Relaxed structures: LiScAgAl

In LiScAgAl, a fraction x of the Al atoms was replaced by Ga. Every composition used one cell of 12 atoms with 3 of these sites, and the atoms and the lattice relaxed.

LiScAgAl (I-4m2), relaxed in r2SCAN (our DFT code):
{"group": "I-4m2", "cell": {"a": 4.566, "c": 6.457}, "sites": [["Ag", "2a", 0, 0, 0], ["Al", "2d", 0, 0.5, 0.75], ["Li", "2b", 0, 0, 0.5], ["Sc", "2c", 0, 0.5, 0.25]]}

LiScAgAl (I-4m2), relaxed in PBEsol (our DFT code):
{"group": "I-4m2", "cell": {"a": 4.534, "c": 6.411}, "sites": [["Ag", "2a", 0, 0, 0], ["Al", "2d", 0, 0.5, 0.75], ["Li", "2b", 0, 0, 0.5], ["Sc", "2c", 0, 0.5, 0.25]]}

LiScAgAl (started in I-4m2), relaxed in r2SCAN-L (VASP):
{"group": "Imm2", "cell": {"a": 4.563, "b": 4.566, "c": 6.468}, "sites": [["Ag", "2a", 0, 0, 0.5], ["Al", "2b", 0, 0.5, 0.75], ["Li", "2a", 0, 0, 0], ["Sc", "2b", 0, 0.5, 0.25]]}

LiScAgAl (started in I-4m2), relaxed in HSE06 (our DFT code):
{"group": "Imm2", "cell": {"a": 4.575, "b": 4.576, "c": 6.469}, "sites": [["Ag", "2a", 0, 0, 0.5], ["Al", "2b", 0, 0.5, 0.25], ["Li", "2a", 0, 0, 0], ["Sc", "2b", 0, 0.5, 0.75]]}

Li3Sc3Ag3Al2Ga (Imm2), relaxed in PBEsol (our DFT code):
{"group": "Imm2", "cell": {"a": 4.522, "b": 13.568, "c": 6.396}, "sites": [["Ag", "2a", 0, 0, 0.4963], ["Ag", "4d", 0, 0.3318, 0.5019], ["Al", "4d", 0, 0.1668, 0.2499], ["Ga", "2b", 0, 0.5, 0.2506], ["Li", "2a", 0, 0, 0.9957], ["Li", "4d", 0, 0.3351, 0.0022], ["Sc", "2b", 0, 0.5, 0.7479], ["Sc", "4d", 0, 0.166, 0.7509]]}

Li3Sc3Ag3Al2Ga (Imm2), relaxed in r2SCAN-L (VASP):
{"group": "Imm2", "cell": {"a": 4.558, "b": 13.673, "c": 6.447}, "sites": [["Ag", "2a", 0, 0, 0.4962], ["Ag", "4d", 0, 0.3316, 0.5016], ["Al", "4d", 0, 0.1664, 0.2496], ["Ga", "2b", 0, 0.5, 0.2506], ["Li", "2a", 0, 0, 0.9945], ["Li", "4d", 0, 0.3359, 0.0035], ["Sc", "2b", 0, 0.5, 0.7469], ["Sc", "4d", 0, 0.1666, 0.7513]]}

Li3Sc3Ag3Al2Ga (Imm2), relaxed in HSE06 (our DFT code):
{"group": "Imm2", "cell": {"a": 4.565, "b": 13.699, "c": 6.457}, "sites": [["Ag", "2a", 0, 0, 0.4961], ["Ag", "4d", 0, 0.3318, 0.502], ["Al", "4d", 0, 0.1668, 0.25], ["Ga", "2b", 0, 0.5, 0.2506], ["Li", "2a", 0, 0, 0.9967], ["Li", "4d", 0, 0.3347, 0.0016], ["Sc", "2b", 0, 0.5, 0.748], ["Sc", "4d", 0, 0.166, 0.7508]]}

Li3Sc3Ag3AlGa2 (Imm2), relaxed in PBEsol (our DFT code):
{"group": "Imm2", "cell": {"a": 4.509, "b": 13.531, "c": 6.379}, "sites": [["Ag", "2a", 0, 0, 0.4964], ["Ag", "4d", 0, 0.3348, 0.5018], ["Al", "2b", 0, 0.5, 0.7503], ["Ga", "4d", 0, 0.1667, 0.7497], ["Li", "2a", 0, 0, 0.9958], ["Li", "4d", 0, 0.3318, 0.0021], ["Sc", "2b", 0, 0.5, 0.2483], ["Sc", "4d", 0, 0.1673, 0.251]]}

Li3Sc3Ag3AlGa2 (Imm2), relaxed in HSE06 (our DFT code):
{"group": "Imm2", "cell": {"a": 4.556, "b": 13.669, "c": 6.443}, "sites": [["Ag", "2b", 0, 0.5, 0.5038], ["Ag", "4d", 0, 0.1651, 0.4981], ["Al", "2a", 0, 0, 0.2498], ["Ga", "4d", 0, 0.3333, 0.2504], ["Li", "2b", 0, 0.5, 0.0032], ["Li", "4d", 0, 0.1679, 0.9983], ["Sc", "2a", 0, 0, 0.7517], ["Sc", "4d", 0, 0.3327, 0.749]]}

LiScAgGa (I-4m2), relaxed in r2SCAN (our DFT code):
{"group": "I-4m2", "cell": {"a": 4.533, "c": 6.409}, "sites": [["Ag", "2a", 0, 0, 0], ["Ga", "2d", 0, 0.5, 0.75], ["Li", "2b", 0, 0, 0.5], ["Sc", "2c", 0, 0.5, 0.25]]}

LiScAgGa (I-4m2), relaxed in PBEsol (our DFT code):
{"group": "I-4m2", "cell": {"a": 4.498, "c": 6.36}, "sites": [["Ag", "2b", 0, 0, 0.5], ["Ga", "2c", 0, 0.5, 0.25], ["Li", "2a", 0, 0, 0], ["Sc", "2d", 0, 0.5, 0.75]]}

LiScAgGa (started in I-4m2), relaxed in r2SCAN-L (VASP):
{"group": "Imm2", "cell": {"a": 4.539, "b": 4.539, "c": 6.441}, "sites": [["Ag", "2a", 0, 0, 0.5], ["Ga", "2b", 0, 0.5, 0.75], ["Li", "2a", 0, 0, 0], ["Sc", "2b", 0, 0.5, 0.25]]}

LiScAgGa (started in I-4m2), relaxed in HSE06 (our DFT code):
{"group": "Imm2", "cell": {"a": 4.546, "b": 4.547, "c": 6.428}, "sites": [["Ag", "2a", 0, 0, 0.5], ["Ga", "2b", 0, 0.5, 0.2499], ["Li", "2a", 0, 0, 0], ["Sc", "2b", 0, 0.5, 0.75]]}
